Computed properties of InGa4AlNSb5 (Cm)

This crystal was derived from In5AlNP5 (Cm; itself made from InP by substitution) by replacing 80% of the In by Ga in an ordered pattern, then replacing P by Sb.

How was it computed?
Structure relaxed by r2SCAN in our DFT code. Relaxed separately: PBEsol (our DFT code) and the machine-learned potential PET-OMat-S.

Computing times, on virtual CPUs of a shared AMD EPYC server
Method | k-points | One run
r2SCAN (our DFT code) | 8×5×8 | 3.4 min on 2 CPUs
r2SCAN (VASP) | 8×5×8 | not given
PBEsol (our DFT code) | 8×5×8 | 2.5 min on 2 CPUs
LAK (VASP) | 8×5×8 | not given
SCAN+rVV10 (VASP) | 8×5×8 | not given
HSE06 (our DFT code) | 8×5×8 | 1.7 min on 16 CPUs
PET-OMat-S | n/a | under 1 s on 1 CPU
One run is the wall time to compute the 12-atom cell from scratch, at fixed geometry with those k-points, plus any analysis of its bands, orbitals and charges, which differs between methods.

The density of states is a broadened average over interpolated bands, and can be 20% or more from the value at the Fermi level itself.

Where are the atoms?
The crystal is monoclinic (Cm). Its primitive cell in fractional coordinates:
a, b, c = 4.222, 7.326, 11.089 Å; α, β, γ = 109.77°, 100.98°, 90°
N 0.5475 0.8607 0.0949
Al 0.1674 0.5077 0.3349
Sb 0.3817 0.399 0.7634
Sb 0.6988 0.3492 0.3976
Sb 0.0403 0.3901 0.0806
Sb 0.874 0.8625 0.7479
Sb 0.206 0.8857 0.412
In 0.014 0.9604 0.0281
Ga 0.3383 0.0177 0.6767
Ga 0.6439 0.9637 0.2878
Ga 0.5122 0.5721 0.0244
Ga 0.8259 0.4812 0.6518

What does the calculation predict?
Property | r2SCAN | PBEsol | PET-OMat-S
Formation energy (eV/atom) | −0.122 | −0.023 | −0.042
Volume per atom (Å³) | 26.34 | 26.00 | 27.31
Bulk modulus (GPa) | n/a | n/a | 48
Density of states within 0.4 eV of E_F (states/eV per atom) | 0.13 | 0.16 | n/a

It has no band gap in r2SCAN. It has none in HSE06 either.

What is known of its stability?
At 0 K, PET-OMat-S finds no imaginary vibration in a supercell of 24 atoms.